Relaxed structures: Cr2OTeI2

In Cr2OTeI2, every Cr atom was replaced by V or Ga. Each began in the structure of Cr2OTeI2, and the atoms and the lattice relaxed within its symmetry.

Cr2OTeI2 (Pmm2), spin-polarized, unstable to distortion according to a learned potential, relaxed in r2SCAN+rVV10 (VASP):
{"group": "Pmm2", "cell": {"a": 3.503, "b": 5.222, "c": 8.4}, "sites": [["Cr", "1b", 0, 0.5, 0.1109], ["Cr", "1c", 0.5, 0, 0.9411], ["I", "1a", 0, 0, 0.6708], ["I", "1d", 0.5, 0.5, 0.3514], ["O", "1a", 0, 0, 0.0566], ["Te", "1d", 0.5, 0.5, 0.8691]]}

V2OTeI2 (started in Pmm2), unstable to distortion according to a learned potential, relaxed in rev-vdW-DF2 (VASP):
{"group": "P4mm", "cell": {"a": 3.87, "c": 9.029}, "sites": [["I", "1a", 0, 0, 0.5855], ["I", "1b", 0.5, 0.5, 0.3041], ["O", "1a", 0, 0, 0.1004], ["Te", "1b", 0.5, 0.5, 0.8576], ["V", "2c", 0, 0.5, 0.0762]]}

Ga2OTeI2 (Pmm2), unstable to distortion according to a learned potential, relaxed in rev-vdW-DF2 (VASP):
{"group": "Pmm2", "cell": {"a": 3.912, "b": 4.486, "c": 8.685}, "sites": [["Ga", "1b", 0, 0.5, 0.0952], ["Ga", "1c", 0.5, 0, 0.0171], ["I", "1a", 0, 0, 0.6316], ["I", "1d", 0.5, 0.5, 0.3207], ["O", "1a", 0, 0, 0.0902], ["Te", "1d", 0.5, 0.5, 0.8451]]}

Ga2OTeI2 (Pmm2), held on the lattice of Cr2OTeI2, relaxed in r2SCAN+rVV10 (VASP):
{"group": "Pmm2", "cell": {"a": 3.503, "b": 5.222, "c": 8.4}, "sites": [["Ga", "1b", 0, 0.5, 0.1087], ["Ga", "1c", 0.5, 0, 0.9764], ["I", "1a", 0, 0, 0.637], ["I", "1d", 0.5, 0.5, 0.3457], ["O", "1a", 0, 0, 0.0733], ["Te", "1d", 0.5, 0.5, 0.8589]]}

Ga2OTeI2 (Pmm2), held on the lattice of Cr2OTeI2, relaxed in rev-vdW-DF2 (VASP):
{"group": "Pmm2", "cell": {"a": 3.493, "b": 5.28, "c": 8.226}, "sites": [["Ga", "1b", 0, 0.5, 0.1116], ["Ga", "1c", 0.5, 0, 0.9755], ["I", "1a", 0, 0, 0.6291], ["I", "1d", 0.5, 0.5, 0.3569], ["O", "1a", 0, 0, 0.0786], ["Te", "1d", 0.5, 0.5, 0.8482]]}
